Relaxed structures: LiRhGa2

One point defect at a time was put into LiRhGa2: Li vacancy; Rh vacancy; Li-on-Rh antisite. The perfect cell has 64 atoms. Its lattice was held, and the atoms relaxed.

LiRhGa2 (Fm-3m), relaxed in r2SCAN:
{"group": "Fm-3m", "cell": {"a": 6.007}, "sites": [["Ga", "8c", 0.25, 0.25, 0.25], ["Li", "4a", 0, 0, 0], ["Rh", "4b", 0, 0, 0.5]]}

LiRhGa2 (Fm-3m), relaxed in r2SCAN+rVV10+SOC:
{"group": "Fm-3m", "cell": {"a": 5.987}, "sites": [["Ga", "8c", 0.25, 0.25, 0.25], ["Li", "4a", 0, 0, 0], ["Rh", "4b", 0, 0, 0.5]]}

A neutral Li vacancy in LiRhGa2 (Fm-3m), 64-atom cell, relaxed in r2SCAN:
{"group": "Im-3m", "cell": {"a": 12.014}, "sites": [["Ga", "16f", 0.1184, 0.1184, 0.1184], ["Ga", "48k", 0.1243, 0.3736, 0.3736], ["Li", "6b", 0, 0, 0.5], ["Li", "24h", 0, 0.247, 0.247], ["Rh", "8c", 0.25, 0.25, 0.25], ["Rh", "12d", 0, 0.25, 0.5], ["Rh", "12e", 0, 0, 0.2565]]}

A neutral Li vacancy in LiRhGa2 (Fm-3m), 64-atom cell, relaxed in PBEsol:
{"group": "Im-3m", "cell": {"a": 11.975}, "sites": [["Ga", "16f", 0.1186, 0.1186, 0.1186], ["Ga", "48k", 0.1243, 0.3737, 0.3737], ["Li", "6b", 0, 0, 0.5], ["Li", "24h", 0, 0.2472, 0.2472], ["Rh", "8c", 0.25, 0.25, 0.25], ["Rh", "12d", 0, 0.25, 0.5], ["Rh", "12e", 0, 0, 0.2567]]}

A neutral Li vacancy in LiRhGa2 (Fm-3m), 64-atom cell, relaxed in r2SCAN+rVV10+SOC:
{"group": "Im-3m", "cell": {"a": 11.973}, "sites": [["Ga", "16f", 0.1185, 0.1185, 0.1185], ["Ga", "48k", 0.1243, 0.3736, 0.3736], ["Li", "6b", 0, 0, 0.5], ["Li", "24h", 0, 0.2471, 0.2471], ["Rh", "8c", 0.25, 0.25, 0.25], ["Rh", "12d", 0, 0.25, 0.5], ["Rh", "12e", 0, 0, 0.2564]]}

A neutral Rh vacancy in LiRhGa2 (Fm-3m), 64-atom cell, relaxed in r2SCAN:
{"group": "Im-3m", "cell": {"a": 12.014}, "sites": [["Ga", "16f", 0.1206, 0.1206, 0.1206], ["Ga", "48k", 0.1229, 0.3731, 0.3731], ["Li", "8c", 0.25, 0.25, 0.25], ["Li", "12d", 0, 0.25, 0.5], ["Li", "12e", 0, 0, 0.2583], ["Rh", "6b", 0, 0, 0.5], ["Rh", "24h", 0, 0.2452, 0.2452]]}

A neutral Rh vacancy in LiRhGa2 (Fm-3m), 64-atom cell, relaxed in PBEsol:
{"group": "Im-3m", "cell": {"a": 11.975}, "sites": [["Ga", "16f", 0.1201, 0.1201, 0.1201], ["Ga", "48k", 0.1231, 0.3731, 0.3731], ["Li", "8c", 0.25, 0.25, 0.25], ["Li", "12d", 0, 0.25, 0.5], ["Li", "12e", 0, 0, 0.2585], ["Rh", "6b", 0, 0, 0.5], ["Rh", "24h", 0, 0.2452, 0.2452]]}

A neutral Rh vacancy in LiRhGa2 (Fm-3m), 64-atom cell, relaxed in r2SCAN+rVV10+SOC:
{"group": "Im-3m", "cell": {"a": 11.973}, "sites": [["Ga", "16f", 0.1202, 0.1202, 0.1202], ["Ga", "48k", 0.1229, 0.3731, 0.3731], ["Li", "8c", 0.25, 0.25, 0.25], ["Li", "12d", 0, 0.25, 0.5], ["Li", "12e", 0, 0, 0.2584], ["Rh", "6b", 0, 0, 0.5], ["Rh", "24h", 0, 0.2453, 0.2453]]}

A neutral Li-on-Rh antisite in LiRhGa2 (Fm-3m), 64-atom cell, relaxed in r2SCAN:
{"group": "Im-3m", "cell": {"a": 12.014}, "sites": [["Ga", "16f", 0.1261, 0.1261, 0.1261], ["Ga", "48k", 0.1237, 0.3741, 0.3741], ["Li", "2a", 0, 0, 0], ["Li", "8c", 0.25, 0.25, 0.25], ["Li", "12d", 0, 0.25, 0.5], ["Li", "12e", 0, 0, 0.2531], ["Rh", "6b", 0, 0, 0.5], ["Rh", "24h", 0, 0.2481, 0.2481]]}

A neutral Li-on-Rh antisite in LiRhGa2 (Fm-3m), 64-atom cell, relaxed in PBEsol:
{"group": "Im-3m", "cell": {"a": 11.975}, "sites": [["Ga", "16f", 0.1258, 0.1258, 0.1258], ["Ga", "48k", 0.1238, 0.3741, 0.3741], ["Li", "2a", 0, 0, 0], ["Li", "8c", 0.25, 0.25, 0.25], ["Li", "12d", 0, 0.25, 0.5], ["Li", "12e", 0, 0, 0.2534], ["Rh", "6b", 0, 0, 0.5], ["Rh", "24h", 0, 0.248, 0.248]]}

A neutral Li-on-Rh antisite in LiRhGa2 (Fm-3m), 64-atom cell, relaxed in r2SCAN+rVV10+SOC:
{"group": "Im-3m", "cell": {"a": 11.973}, "sites": [["Ga", "16f", 0.1259, 0.1259, 0.1259], ["Ga", "48k", 0.1237, 0.3741, 0.3741], ["Li", "2a", 0, 0, 0], ["Li", "8c", 0.25, 0.25, 0.25], ["Li", "12d", 0, 0.25, 0.5], ["Li", "12e", 0, 0, 0.2532], ["Rh", "6b", 0, 0, 0.5], ["Rh", "24h", 0, 0.2481, 0.2481]]}
